Computed properties of LaTeCl (P63mc)

LaTeCl was derived from BiTeCl (P63mc) by replacing Bi by La.

The geometry is from PBE+D3(BJ) (VASP, 450 eV cutoff) under symmetry constraints. Single-point runs followed with the hybrid PBE0@PBE (GPAW). Values from the machine-learned potential PET-MAD-S 1.6+D3(BJ) follow a separate relaxation.

Computing times, on virtual CPUs of a shared server
Method | k-points | One run
PBE+D3(BJ) (VASP) | 7×7×2 | not given
r2SCAN+rVV10 (VASP) | 7×7×2 | not given
PBE0@PBE (GPAW) | 4×4×1 | 52 s on 2 CPUs
PET-MAD-S 1.6+D3(BJ) | n/a | under 1 s on 1 CPU
One run is the wall time to compute the 6-atom cell from scratch, at fixed geometry with those k-points, plus any analysis of its bands, orbitals and charges, which differs between methods.

The cell's proportions changed by 38% as it relaxed. Spin-orbit coupling is left out of the properties listed below, though the crystal holds Te.

Property | Method and value
Band gap (eV) | PBE+D3(BJ) gives 2.22, PBE0@PBE gives 4.09
Formation energy (eV/atom) | PBE+D3(BJ) gives −1.922, PET-MAD-S 1.6+D3(BJ) gives −2.263
Volume per atom (Å³) | PBE+D3(BJ) gives 32.74, PET-MAD-S 1.6+D3(BJ) gives 33.35
Mean static permittivity | PBE+D3(BJ) gives 13.0

In PBE+D3(BJ) the gap is indirect; the valence edge is mainly Te p. PW91 in the program GPAW has no result, as it didn't converge within the allowed steps. r2SCAN+D3(BJ) in the program GPAW has no result, as it didn't converge within the allowed steps.

A sample of this composition has been made, with a cell that fits Pnma (Larres et al., 2013).

At 0 K, PBE+D3(BJ) finds no imaginary vibration at the zone centre.

The crystal is hexagonal (P63mc). Its primitive cell in extended XYZ format, in Å:
6
Lattice="4.7498 0 0 -2.3749 4.1135 0 0 0 10.0556" pbc="T T T"
Cl 0 0 0.233
Cl 0 0 5.261
Te 2.375 1.371 2.844
Te 0 2.742 7.872
La 0 2.742 1.127
La 2.375 1.371 6.155